Relaxed structures: HgSbAs

Films of HgSbAs with (11-20) faces were cut to different thicknesses. Each has the bulk's composition, and bare surfaces. Indices refer to the conventional cell of the ordered crystal (R3m). The in-plane lattice was held at the bulk's, and all atoms relaxed.

The (11-20) surface of HgSbAs (R3m), 3.9 Å film, relaxed in PBEsol (VASP):
6
Lattice="6.3666 0 0 -2.3837 6.3124 0 0 0 14.9478" pbc="T T F"
Sb 0.242 5.915 6.543
As 2.416 4.328 6.593
Hg 5.022 3.476 7.447
Hg 6.214 0.32 7.501
As 3.608 1.172 8.355
Sb 1.434 2.759 8.404

The (11-20) surface of HgSbAs (R3m), 5.8 Å film, relaxed in PBEsol (VASP):
9
Lattice="6.3666 0 0 -2.3837 6.3124 0 0 0 16.8957" pbc="T T F"
Hg -1.16 3.224 6.231
As 2.229 4.594 6.469
Sb 0.109 6.122 6.926
As 3.799 1.582 8.448
Sb 1.525 2.973 8.448
Hg 3.821 5.568 8.448
Sb 0.109 6.122 9.969
As 2.229 4.594 10.426
Hg -1.16 3.224 10.664

The (11-20) surface of HgSbAs (R3m), 7.8 Å film, relaxed in PBEsol (VASP):
12
Lattice="6.3666 0 0 -2.3837 6.3124 0 0 0 18.8435" pbc="T T F"
Hg -0.958 2.604 6.037
Sb 2.747 0.382 6.319
As 1.9 4.524 6.309
Hg 4.247 5.534 6.815
As 3.428 1.713 8.527
Sb 1.207 3.213 8.52
Sb 2.399 0.057 10.324
As 2.236 4.87 10.317
Hg 5.439 2.378 12.029
As 3.092 1.368 12.534
Sb 1.555 3.538 12.525
Hg -2.15 5.76 12.806

The (11-20) surface of HgSbAs (R3m), 9.7 Å film, relaxed in PBEsol (VASP):
15
Lattice="6.3666 0 0 -2.3837 6.3124 0 0 0 20.7914" pbc="T T F"
Sb 2.706 0.291 6.246
Hg -0.924 2.563 6.168
As 1.861 4.441 6.254
Hg 4.195 5.494 6.707
As 3.481 1.555 8.493
Sb 1.359 3.212 8.564
Hg 5.044 3.358 10.396
As 2.377 4.885 10.396
Sb 0.046 6.303 10.396
Sb 1.359 3.212 12.228
As 3.481 1.555 12.298
Hg 4.195 5.494 14.085
Sb 2.706 0.291 14.546
As 1.861 4.441 14.537
Hg -0.924 2.563 14.623
